Relaxed structures: SmTi2AlN

In SmTi2AlN at 3 GPa, every Al atom was replaced by Fe or Ga. Each began in the structure of SmTi2AlN, and the atoms and the lattice relaxed at 3 GPa within its symmetry.

SmTi2FeN (P4/mmm), at 3 GPa, spin-polarized, relaxed in PBEsol (VASP):
{"group": "P4/mmm", "cell": {"a": 3.989, "c": 4.736}, "sites": [["Fe", "1a", 0, 0, 0], ["N", "1d", 0.5, 0.5, 0.5], ["Sm", "1c", 0.5, 0.5, 0], ["Ti", "2e", 0, 0.5, 0.5]]}

SmTi2GaN (P4/mmm), at 3 GPa, spin-polarized, relaxed in PBEsol (VASP):
{"group": "P4/mmm", "cell": {"a": 4.131, "c": 4.653}, "sites": [["Ga", "1a", 0, 0, 0], ["N", "1d", 0.5, 0.5, 0.5], ["Sm", "1c", 0.5, 0.5, 0], ["Ti", "2e", 0, 0.5, 0.5]]}
